Trigonal NiHfO3 from first principles

This crystal was built from NiTiO3 (R-3) by replacing Ti by Hf.

The geometry is from PBE (VASP, 520 eV cutoff) under symmetry constraints. Single-point runs followed with r2SCAN (VASP). Values from the machine-learned potential SevenNet-l3i5 follow a separate relaxation.

Computing times, on virtual CPUs of a shared server
Method | k-points | One run
PBE (VASP) | 7×7×7 | 4.7 min on 2 CPUs
r2SCAN (VASP) | 7×7×7 | 5.9 min on 12 CPUs
SevenNet-l3i5 | n/a | under 1 s on 1 CPU
One run is the wall time to compute the 10-atom cell from scratch, at fixed geometry with those k-points, plus any analysis of its bands, orbitals and charges, which differs between methods.

In PBE, the conduction edge lies off the points of symmetry and was only roughly located, which at times puts the electron mass 10% or more off. Bulk NiHfO3 was computed with parallel spins. At its relaxed geometry under PBE, one antiparallel start ends within 15 meV per magnetic atom, so the true order is left open.

The crystal is trigonal (R-3). Its primitive cell in POSCAR format:
NiHfO3
1.0
-1.5389 2.6655 -4.6517
3.0778 0 -4.6517
-1.5389 -2.6655 -4.6517
O Hf Ni
6 2 2
Direct
0.9505 0.2449 0.5521
0.5521 0.9505 0.2449
0.2449 0.5521 0.9505
0.0495 0.7551 0.4479
0.4479 0.0495 0.7551
0.7551 0.4479 0.0495
0.1438 0.1438 0.1438
0.8562 0.8562 0.8562
0.6503 0.6503 0.6503
0.3497 0.3497 0.3497

Hf has 6 O at 2.03 to 2.18 Å; Ni has 6 O at 2.11 to 2.13 Å.

Property | Method and value
Band gap (eV) | PBE gives 1.34, r2SCAN gives 2.75
Formation energy (eV/atom) | PBE gives −2.288
Spin moment per atom (μB) | PBE gives 0.40, r2SCAN gives 0.40
Volume per atom (Å³) | PBE gives 11.45, SevenNet-l3i5 gives 11.45
Bulk modulus (GPa) | SevenNet-l3i5 gives 167
Harmonic-mean electron mass (m_e) | PBE gives 2.382

In PBE the valence edge is mainly Ni d; the conduction edge is mainly Ni d.

At 0 K, SevenNet-l3i5 finds no imaginary vibration in a supercell of 80 atoms.